Relaxed structures: Cs3AlF6

Films of Cs3AlF6 with (110) faces were cut to different thicknesses. Each has the bulk's composition, and bare surfaces. The in-plane lattice was held at the bulk's, and all atoms relaxed.

Cs3AlF6 (Fm-3m), relaxed in r2SCAN+rVV10:
{"group": "Fm-3m", "cell": {"a": 9.188}, "sites": [["Al", "4a", 0, 0, 0], ["Cs", "4b", 0, 0, 0.5], ["Cs", "8c", 0.25, 0.25, 0.25], ["F", "24e", 0, 0, 0.1974]]}

The (110) surface of Cs3AlF6 (Fm-3m), 6.5 Å film, relaxed in r2SCAN:
20
Lattice="9.2624 0 0 0 6.5495 0 0 0 18.8427" pbc="T T F"
F 4.631 1.94 6.966
F 4.631 4.61 6.966
Cs 0 3.275 7.347
Cs 2.659 0 7.905
Cs 6.604 0 7.905
Al 4.631 3.275 8.15
F 2.787 3.275 8.178
F 6.476 3.275 8.178
F 0 1.276 9.321
F 0 5.274 9.321
F 4.631 1.999 9.521
F 4.631 4.551 9.521
Al 0 0 10.693
F 1.844 0 10.665
F 7.418 0 10.665
Cs 1.972 3.275 10.938
Cs 7.29 3.275 10.938
Cs 4.631 0 11.496
F 0 1.335 11.877
F 0 5.215 11.877

The (110) surface of Cs3AlF6 (Fm-3m), 6.5 Å film, relaxed in PBEsol:
20
Lattice="9.2191 0 0 0 6.5189 0 0 0 18.8427" pbc="T T F"
F 4.61 1.914 6.985
F 4.61 4.605 6.985
Cs 0 3.259 7.37
Cs 2.657 0 7.916
Cs 6.563 0 7.916
F 2.756 3.259 8.194
Al 4.61 3.259 8.169
F 6.463 3.259 8.194
F 0 1.278 9.295
F 0 5.241 9.295
F 4.61 1.981 9.548
F 4.61 4.538 9.548
F 1.853 0 10.649
F 7.366 0 10.649
Al 0 0 10.674
Cs 1.953 3.259 10.926
Cs 7.266 3.259 10.926
Cs 4.61 0 11.473
F 0 1.345 11.857
F 0 5.174 11.857

The (110) surface of Cs3AlF6 (Fm-3m), 6.5 Å film, relaxed in r2SCAN+rVV10:
20
Lattice="9.1884 0 0 0 6.4971 0 0 0 18.8427" pbc="T T F"
F 4.594 1.916 6.958
F 4.594 4.581 6.958
Cs 0 3.249 7.342
Cs 2.628 0 7.918
Cs 6.56 0 7.918
Al 4.594 3.249 8.141
F 2.754 3.249 8.171
F 6.435 3.249 8.171
F 0 1.275 9.331
F 0 5.223 9.331
F 4.594 1.974 9.512
F 4.594 4.523 9.512
Al 0 0 10.702
F 1.841 0 10.672
F 7.348 0 10.672
Cs 1.966 3.249 10.924
Cs 7.222 3.249 10.924
Cs 4.594 0 11.501
F 0 1.333 11.884
F 0 5.164 11.884

The (110) surface of Cs3AlF6 (Fm-3m), 9.8 Å film, relaxed in r2SCAN:
30
Lattice="9.2624 0 0 0 6.5495 0 0 0 22.1021" pbc="T T F"
F 4.631 1.923 6.671
F 4.631 4.626 6.671
Cs 0 3.275 7.682
Cs 2.673 0 7.812
Cs 6.589 0 7.812
Al 4.631 3.275 7.837
F 2.787 3.275 7.926
F 6.475 3.275 7.926
F 4.631 2.004 9.179
F 4.631 4.546 9.179
F 0 1.297 9.739
F 0 5.253 9.739
Al 0 0 11.051
F 1.809 0 11.051
Cs 4.631 0 11.051
F 7.453 0 11.051
Cs 2.318 3.275 11.051
Cs 6.944 3.275 11.051
F 0 1.297 12.363
F 0 5.253 12.363
F 4.631 2.004 12.923
F 4.631 4.546 12.923
F 2.787 3.275 14.176
F 6.475 3.275 14.176
Cs 2.673 0 14.29
Cs 6.589 0 14.29
Al 4.631 3.275 14.265
Cs 0 3.275 14.42
F 4.631 1.923 15.431
F 4.631 4.626 15.431

The (110) surface of Cs3AlF6 (Fm-3m), 9.8 Å film, relaxed in PBEsol:
30
Lattice="9.2191 0 0 0 6.5189 0 0 0 22.1021" pbc="T T F"
F 4.61 1.898 6.68
F 4.61 4.621 6.68
Cs 0 3.259 7.73
Cs 2.687 0 7.809
Cs 6.532 0 7.809
Al 4.61 3.259 7.846
F 2.759 3.259 7.937
F 6.46 3.259 7.937
F 4.61 1.983 9.194
F 4.61 4.536 9.194
F 0 1.303 9.736
F 0 5.215 9.736
Al 0 0 11.051
F 1.817 0 11.051
Cs 4.61 0 11.051
F 7.402 0 11.051
Cs 2.315 3.259 11.051
Cs 6.904 3.259 11.051
F 0 1.303 12.366
F 0 5.215 12.366
F 4.61 1.983 12.908
F 4.61 4.536 12.908
F 2.759 3.259 14.166
F 6.46 3.259 14.166
Cs 2.687 0 14.293
Cs 6.532 0 14.293
Al 4.61 3.259 14.256
Cs 0 3.259 14.372
F 4.61 1.898 15.422
F 4.61 4.621 15.422

The (110) surface of Cs3AlF6 (Fm-3m), 9.8 Å film, relaxed in r2SCAN+rVV10:
30
Lattice="9.1884 0 0 0 6.4971 0 0 0 22.1021" pbc="T T F"
F 4.594 1.897 6.696
F 4.594 4.6 6.696
Cs 0 3.249 7.67
Cs 2.632 0 7.866
Cs 6.556 0 7.866
Al 4.594 3.249 7.855
F 2.755 3.249 7.951
F 6.434 3.249 7.951
F 4.594 1.985 9.199
F 4.594 4.512 9.199
F 0 1.294 9.74
F 0 5.203 9.74
Al 0 0 11.051
F 1.803 0 11.051
Cs 4.594 0 11.051
F 7.385 0 11.051
Cs 2.294 3.249 11.051
Cs 6.895 3.249 11.051
F 0 1.294 12.362
F 0 5.203 12.362
F 4.594 1.985 12.904
F 4.594 4.512 12.904
Cs 2.632 0 14.236
Cs 6.556 0 14.236
F 2.755 3.249 14.151
Al 4.594 3.249 14.247
F 6.434 3.249 14.151
Cs 0 3.249 14.432
F 4.594 1.897 15.406
F 4.594 4.6 15.406

The (110) surface of Cs3AlF6 (Fm-3m), 13.0 Å film, relaxed in r2SCAN:
40
Lattice="9.2624 0 0 0 6.5495 0 0 0 25.3616" pbc="T T F"
F 4.631 1.934 6.757
F 4.631 4.615 6.757
Cs 0 3.275 7.363
Cs 2.675 0 7.837
Cs 6.587 0 7.837
Al 4.631 3.275 7.928
F 2.785 3.275 8
F 6.477 3.275 8
F 4.631 2.001 9.29
F 4.631 4.549 9.29
F 0 1.289 9.382
F 0 5.261 9.382
Al 0 0 10.703
F 1.822 0 10.705
F 7.44 0 10.705
Cs 2.258 3.275 10.887
Cs 7.004 3.275 10.887
Cs 4.631 0 11.326
F 0 1.305 11.971
F 0 5.245 11.971
F 4.631 1.97 13.391
F 4.631 4.58 13.391
Cs 0 3.275 14.036
Cs 2.373 0 14.475
Cs 6.89 0 14.475
F 2.809 3.275 14.657
Al 4.631 3.275 14.658
F 6.453 3.275 14.657
F 4.631 1.986 15.979
F 4.631 4.563 15.979
F 0 1.274 16.072
F 0 5.275 16.072
Al 0 0 17.434
F 1.846 0 17.362
F 7.417 0 17.362
Cs 1.956 3.275 17.525
Cs 7.307 3.275 17.525
Cs 4.631 0 17.999
F 0 1.34 18.605
F 0 5.209 18.605

The (110) surface of Cs3AlF6 (Fm-3m), 13.0 Å film, relaxed in PBEsol:
40
Lattice="9.2191 0 0 0 6.5189 0 0 0 25.3616" pbc="T T F"
F 4.61 1.91 6.769
F 4.61 4.609 6.769
Cs 0 3.259 7.356
Cs 2.683 0 7.843
Cs 6.536 0 7.843
Al 4.61 3.259 7.94
F 2.755 3.259 8.003
F 6.464 3.259 8.003
F 0 1.293 9.334
F 4.61 1.982 9.312
F 4.61 4.537 9.312
F 0 5.226 9.334
Al 0 0 10.666
F 1.83 0 10.664
F 7.389 0 10.664
Cs 2.21 3.259 10.829
Cs 7.009 3.259 10.829
Cs 4.61 0 11.352
F 0 1.319 11.929
F 0 5.2 11.929
F 4.61 1.94 13.432
F 4.61 4.579 13.432
Cs 0 3.259 14.01
Cs 2.399 0 14.533
Cs 6.82 0 14.533
F 2.779 3.259 14.698
Al 4.61 3.259 14.695
F 6.44 3.259 14.698
F 0 1.278 16.05
F 4.61 1.966 16.027
F 4.61 4.552 16.027
F 0 5.241 16.05
Al 0 0 17.421
F 1.855 0 17.358
F 7.364 0 17.358
Cs 1.927 3.259 17.519
Cs 7.292 3.259 17.519
Cs 4.61 0 18.006
F 0 1.35 18.592
F 0 5.169 18.592

The (110) surface of Cs3AlF6 (Fm-3m), 13.0 Å film, relaxed in r2SCAN+rVV10:
40
Lattice="9.1884 0 0 0 6.4971 0 0 0 25.3616" pbc="T T F"
F 4.594 1.91 6.795
F 4.594 4.587 6.795
Cs 0 3.249 7.404
Cs 2.64 0 7.891
Cs 6.549 0 7.891
F 2.753 3.249 8.047
Al 4.594 3.249 7.965
F 6.435 3.249 8.047
F 4.594 1.978 9.325
F 4.594 4.519 9.325
F 0 1.288 9.427
F 0 5.209 9.427
Al 0 0 10.742
F 1.817 0 10.75
F 7.371 0 10.75
Cs 2.262 3.249 10.944
Cs 6.926 3.249 10.944
Cs 4.594 0 11.328
F 0 1.297 12.012
F 0 5.201 12.012
F 4.594 1.952 13.349
F 4.594 4.545 13.349
Cs 0 3.249 14.033
Cs 2.332 0 14.418
Cs 6.856 0 14.418
F 2.777 3.249 14.612
Al 4.594 3.249 14.62
F 6.411 3.249 14.612
F 4.594 1.961 15.934
F 4.594 4.536 15.934
F 0 1.271 16.037
F 0 5.227 16.037
F 1.841 0 17.314
F 7.347 0 17.314
Al 0 0 17.397
Cs 1.954 3.249 17.47
Cs 7.234 3.249 17.47
Cs 4.594 0 17.957
F 0 1.338 18.566
F 0 5.159 18.566
